Crystal record: BaPdInSi2 (I4mm)

BaPdInSi2 was built from BaPdInSn2 (I4mm) by replacing Sn by Si.

The geometry is from r2SCAN (500 eV cutoff) under symmetry constraints. Values from the hybrid HSE06 follow a separate relaxation.

Computing times, on virtual CPUs of a shared AMD EPYC server
Method | k-points | One run
r2SCAN | 8×8×8 | 61 s on 1 CPU
r2SCAN+SOC | 8×8×8 | 1.7 min on 1 CPU
HSE06 | 7×7×7 | 71 s on 4 CPUs
One run is the wall time to compute the 5-atom cell from scratch, at fixed geometry with those k-points, plus any analysis of its bands, orbitals and charges, which differs between methods.

The plasma energy is the unscreened one, from the bands' slopes on the Fermi surface, which was sampled on a fine grid of its own, and not on the k-mesh. It is not the plasmon's energy, which is shifted by transitions between bands. Among metals that have been measured, Drude fits to optical data mostly come within 10% of such values for simple and noble metals. They are up to about 40% lower for transition metals and their compounds, and lower still for strongly correlated ones. The mean over directions is a root mean square. The resistivity is only the part that phonons cause in a perfect, ordered crystal, by the Boltzmann equation with harmonic phonons and no thermal expansion. In tests, half of 74 compounds measured 1.1 to 2 times r2SCAN's value, or 1.2 to 2.1 times PBEsol's, in part from their defects. A quarter measured more, carbides often several times as much, and a few about a third less than was computed. The mean over directions is the inverse of the mean conductivity, and is near a polycrystal's value. HSE06 tends to make a metal's bands too wide and its moments too large, so a GGA is often nearer to measurement.

The crystal is tetragonal (I4mm). Its primitive cell in fractional coordinates:
a, b, c = 4.574, 4.574, 6.279 Å; α, β, γ = 111.36°, 68.64°, 90°
Pd 0.3399 0.6601 0.3201
In 0.6021 0.3979 0.7957
Si 0.7529 0.7471 0.4941
Si 0.2529 0.2471 0.4941
Ba 0.9958 0.0042 0.0084

Property | r2SCAN | HSE06
Formation energy (eV/atom) | −0.469 | −0.480
Volume per atom (Å³) | 22.52 | 22.34
Resistivity from phonons at 300 K (mean over directions), in μΩ cm | 36.6 | n/a
Drude plasma energy (mean over directions), in eV | 4.20 | n/a

It has no band gap in r2SCAN. It has none in HSE06 either. PBEsol in a DFT program disagrees on the resistivity from phonons at 300 K (mean over directions), giving 26.1 μΩ cm.

At 0 K, r2SCAN finds no imaginary vibration in a supercell of 135 atoms, though the machine-learned potential SevenNet-l3i5 finds a vibration that is very soft or unstable.